Computed properties of TiPdSi (P-62m)

This crystal was derived from TiCoSi (P-62m) by replacing Co by Pd.

Structure relaxed by r2SCAN in our DFT code. Also run on that structure: the hybrid HSE06 (VASP). Relaxed separately: PBEsol (our DFT code) and the machine-learned potential MACE-MPA-0.

Computing times, on virtual CPUs of a shared AMD EPYC server
Method | k-points | One run
r2SCAN (our DFT code) | 6×6×8 | 50 s on 1 CPU
PBEsol (our DFT code) | 6×6×8 | 37 s on 1 CPU
r2SCAN+rVV10 (our DFT code) | 6×6×8 | 33 s on 1 CPU
SCAN+rVV10 (VASP) | 6×6×8 | not given
HSE06 (VASP) | 6×6×8 | not given
MACE-MPA-0 | n/a | under 1 s on 1 CPU
One run is the wall time to compute the 9-atom cell from scratch, at fixed geometry with those k-points, plus any analysis of its bands, orbitals and charges, which differs between methods. HSE06 (VASP) takes its exact exchange from every second k-point along each axis.

HSE06 tends to make a metal's bands too wide and its moments too large, so a GGA is often nearer to measurement. The density of states is a broadened average over interpolated bands, and can be 20% or more from the value at the Fermi level itself.

The crystal is hexagonal (P-62m). Its primitive cell in extended XYZ format, in Å:
9
Lattice="6.4106 0 0 -3.2053 5.5517 0 0 0 3.7309" pbc="T T T"
Si 0 0 0
Si 0 3.701 1.865
Si 3.205 1.851 1.865
Ti 2.66 0 0
Ti 1.875 3.248 0
Ti -1.33 2.303 0
Pd 4.764 0 1.865
Pd 0.823 1.426 1.865
Pd -2.382 4.126 1.865

Property | r2SCAN | HSE06 | PBEsol | MACE-MPA-0
Formation energy (eV/atom) | −0.841 | n/a | −0.891 | −0.802
Volume per atom (Å³) | 14.75 | n/a | 14.50 | 14.85
Bulk modulus (GPa) | n/a | n/a | 182 | 151
Density of states at E_F (states/eV per atom) | 0.52 | 0.34 | 0.56 | n/a
Shear modulus (GPa) | n/a | n/a | 88 | 69
Debye temperature from elasticity (K) | n/a | n/a | 485 | 430
Highest phonon at Γ (cm⁻¹) | n/a | n/a | 376 | 346

It has no band gap in r2SCAN, and the states at the Fermi level are mainly Ti d. It has none in HSE06 either.

At 0 K, PBEsol finds no imaginary vibration in a supercell of 144 atoms.